Relaxed structures: LaVO4

In LaVO4, every V atom was replaced by As, Nb or Ta. Each began in the structure of LaVO4, and the atoms and the lattice relaxed within its symmetry.

LaVO4 (I41/amd), relaxed in rSCAN (VASP):
{"group": "I4_1/amd", "origin": 2, "cell": {"a": 7.452, "c": 6.545}, "sites": [["La", "4b", 0, 0.25, 0.375], ["O", "16h", 0, 0.0721, 0.7079], ["V", "4a", 0, 0.25, 0.875]]}

LaVO4 (I41/amd), relaxed in vdW-DF-cx (SIESTA):
{"group": "I4_1/amd", "origin": 2, "cell": {"a": 7.467, "c": 6.547}, "sites": [["La", "4b", 0, 0.25, 0.375], ["O", "16h", 0, 0.0722, 0.7074], ["V", "4a", 0, 0.25, 0.875]]}

LaAsO4 (I41/amd), relaxed in HSE06 (VASP):
{"group": "I4_1/amd", "origin": 2, "cell": {"a": 7.395, "c": 6.556}, "sites": [["As", "4a", 0, 0.25, 0.875], ["La", "4b", 0, 0.25, 0.375], ["O", "16h", 0, 0.0733, 0.7106]]}

LaAsO4 (I41/amd), relaxed in PBEsol (VASP):
{"group": "I4_1/amd", "origin": 2, "cell": {"a": 7.381, "c": 6.55}, "sites": [["As", "4a", 0, 0.25, 0.875], ["La", "4b", 0, 0.25, 0.375], ["O", "16h", 0, 0.0713, 0.7081]]}

LaNbO4 (I41/amd), relaxed in HSE06 (VASP):
{"group": "I4_1/amd", "origin": 2, "cell": {"a": 7.574, "c": 6.856}, "sites": [["La", "4b", 0, 0.25, 0.375], ["Nb", "4a", 0, 0.25, 0.875], ["O", "16h", 0, 0.0662, 0.7001]]}

LaNbO4 (I41/amd), relaxed in PBEsol (VASP):
{"group": "I4_1/amd", "origin": 2, "cell": {"a": 7.546, "c": 6.817}, "sites": [["La", "4b", 0, 0.25, 0.375], ["Nb", "4a", 0, 0.25, 0.875], ["O", "16h", 0, 0.065, 0.6978]]}

LaTaO4 (I41/amd), relaxed in HSE06 (VASP):
{"group": "I4_1/amd", "origin": 2, "cell": {"a": 7.587, "c": 6.879}, "sites": [["La", "4b", 0, 0.25, 0.375], ["O", "16h", 0, 0.0648, 0.7005], ["Ta", "4a", 0, 0.25, 0.875]]}

LaTaO4 (I41/amd), relaxed in PBEsol (VASP):
{"group": "I4_1/amd", "origin": 2, "cell": {"a": 7.56, "c": 6.836}, "sites": [["La", "4b", 0, 0.25, 0.375], ["O", "16h", 0, 0.0638, 0.6983], ["Ta", "4a", 0, 0.25, 0.875]]}

LaTaO4 (I41/amd), relaxed in rSCAN (VASP):
{"group": "I4_1/amd", "origin": 2, "cell": {"a": 7.576, "c": 6.886}, "sites": [["La", "4b", 0, 0.25, 0.375], ["O", "16h", 0, 0.0641, 0.7001], ["Ta", "4a", 0, 0.25, 0.875]]}

LaTaO4 (I41/amd), relaxed in vdW-DF-cx (SIESTA):
{"group": "I4_1/amd", "origin": 2, "cell": {"a": 7.594, "c": 6.881}, "sites": [["La", "4b", 0, 0.25, 0.375], ["O", "16h", 0, 0.0645, 0.699], ["Ta", "4a", 0, 0.25, 0.875]]}

LaAsO4 (I41/amd), held on the lattice of LaVO4, relaxed in HSE06 (VASP):
{"group": "I4_1/amd", "origin": 2, "cell": {"a": 7.46, "c": 6.517}, "sites": [["As", "4a", 0, 0.25, 0.875], ["La", "4b", 0, 0.25, 0.375], ["O", "16h", 0, 0.0743, 0.7099]]}

LaAsO4 (I41/amd), held on the lattice of LaVO4, relaxed in PBEsol (VASP):
{"group": "I4_1/amd", "origin": 2, "cell": {"a": 7.429, "c": 6.493}, "sites": [["As", "4a", 0, 0.25, 0.875], ["La", "4b", 0, 0.25, 0.375], ["O", "16h", 0, 0.0718, 0.7074]]}
